Relaxed structures: GeO2

The amount of B in strained GeO2 was varied, by putting it in place of one Ge atom (site 2 of 2) in cells of 24 and 12 atoms. In each cell the atoms and the lattice normal to the strained plane relaxed.

GeO2 (Cmmm), under +0.75% of biaxial strain in the (110) plane, relaxed in PBE (VASP):
{"group": "Cmmm", "cell": {"a": 6.332, "b": 6.396, "c": 2.928}, "sites": [["Ge", "2a", 0, 0, 0], ["Ge", "2c", 0, 0.5, 0.5], ["O", "4g", 0.1927, 0.5, 0], ["O", "4j", 0, 0.1925, 0.5]]}

B substituting for Ge (site 2 of 2) in GeO2 (Cmmm), under +0.75% of biaxial strain in the (110) plane, 12.5% B, spin-polarized, relaxed in PBE (VASP):
24
Lattice="0 0.0502 6.3533 0 -6.3965 -0.0514 5.8554 3.1731 -3.151" pbc="T T T"
O 5.853 -0.042 -1.93
O 2.959 -3.168 -1.251
O 5.853 -3.1 -1.092
O 1.268 -1.25 -0.09
O 1.529 -5.088 -0.008
Ge 1.467 -3.262 -0.007
Ge 4.398 -3.142 -0.011
O 4.343 -1.172 0.032
Ge 5.853 0.03 -0.007
Ge 2.873 0.104 0.014
O 4.405 1.278 0.028
O 2.945 -3.109 1.217
O 5.853 3.143 1.437
O 5.853 -0.005 1.951
O 2.891 0.055 1.951
B 5.853 2.398 2.61
O 4.582 1.974 3.112
O 1.507 -4.345 3.183
Ge 2.976 -3.069 3.165
O 1.445 -1.895 3.179
O 4.321 -1.864 3.195
Ge 4.383 -0.039 3.195
Ge 1.451 0.081 3.191
O 2.905 0.114 4.42

B substituting for Ge (site 2 of 2) in GeO2 (Cmmm), under +0.75% of biaxial strain in the (110) plane, 25% B, spin-polarized, relaxed in PBE (VASP) (doubtful):
12
Lattice="2.8512 3.1984 -3.1745 3.0042 -3.1984 3.3215 2.8512 -3.1981 -3.1742" pbc="T T T"
O 5.707 0.006 -4.531
Ge 4.186 0.003 -3.186
O 4.244 -2.067 -3.055
O 7.116 -1.859 -3.109
B 3.538 -3.193 -2.558
O 5.601 0.006 -2.019
O 2.779 0.006 -1.948
O 5.826 -3.193 -1.101
Ge 3.041 0.005 -0.046
Ge 4.296 -3.192 0.113
O 4.267 -1.326 0.063
O 1.393 -1.12 0.12
